Ti3V3Ge5 (C2/m)

The starting structure is Materials Project mp-1217226.

Method
VASP relaxed the atoms and the lattice in PBE, with PBE PAW potentials (Ti_pv, V_pv, Ge_d), a 520 eV cutoff, Gaussian smearing of 0.1 eV and 5×4×5 k-points along the computed cell's own vectors. The spins are collinear and spin–orbit coupling is left out, so no moment has an orbital part. An atom's moment is the part within a sphere round it, so the atoms' moments needn't add up to the cell's.

Computing times, on virtual CPUs of a shared Intel Xeon server
Method | k-points | Work | Runs | Total CPU time
PBE (VASP) | 5×4×5 | 1 cell of 22 atoms, relaxed | 4 | 11 h
A total includes any relaxation, mostly from another method's geometry, and further runs for band edges, spin states, other properties or references, whose cells and meshes can differ.

The PBE formation energy is against the pure elements, each relaxed by the same method, and has no fitted corrections. In a test on known compounds, such values lay typically 0.05 eV per atom from measured enthalpies, and over 0.18 in one case of ten. It doesn't show whether the crystal is stable against other compounds.

Structure
The crystal is monoclinic (C2/m). Its 22-atom cell in extended XYZ format, in Å:
22
Lattice="0 5.0799 0 -3.318 0 7.0747 9.1789 -2.5399 0.0087" pbc="T T T"
Ti 3.354 0 6.854
Ti 2.507 2.54 0.229
Ti 1.792 0 1.78
Ti 4.069 2.54 5.304
Ti -1.475 0 5.713
Ti 7.336 2.54 1.37
V 1.21 3.816 4.894
V 4.651 1.276 2.189
V 4.651 -1.276 2.189
V 1.21 1.264 4.894
V 5.737 0 4.809
V 0.124 2.54 2.275
Ge 6.82 0 2.421
Ge -0.959 2.54 4.663
Ge -0.3 0 3.331
Ge 6.16 2.54 3.753
Ge 0 1.286 0
Ge 0 3.794 0
Ge 3.9 0 0.09
Ge 1.961 2.54 6.993
Ge 3.34 0 4.144
Ge 2.521 2.54 2.94

Spin moments in μB, in the same order of atoms:
PBE: 0.00 0.00 0.00 0.00 0.00 0.00 0.00 0.00 0.00 0.00 0.00 0.00 0.00 0.00 0.00 0.00 0.00 0.00 0.00 0.00 0.00 0.00

Results
Net spin moment of the 22-atom cell: PBE gives 0.00 μB
Formation energy: PBE gives −0.548 eV/atom
Volume: PBE gives 15.00 Å³ per atom

In PBE the state given has no atom with a moment of 0.1 μB or more, and no gap or one of under 0.1 eV. Its spins started with sizes of 2.5 μB on V. The crystal was first relaxed from a start with parallel spins, and two other patterns of signs were then tried at that geometry. Both ended with much the same moments as the first. An order that wasn't tried may lie lower. The relaxation kept the symmetry of the atoms and their starting spins. Any distortions of under 0.02 Å were then averaged out.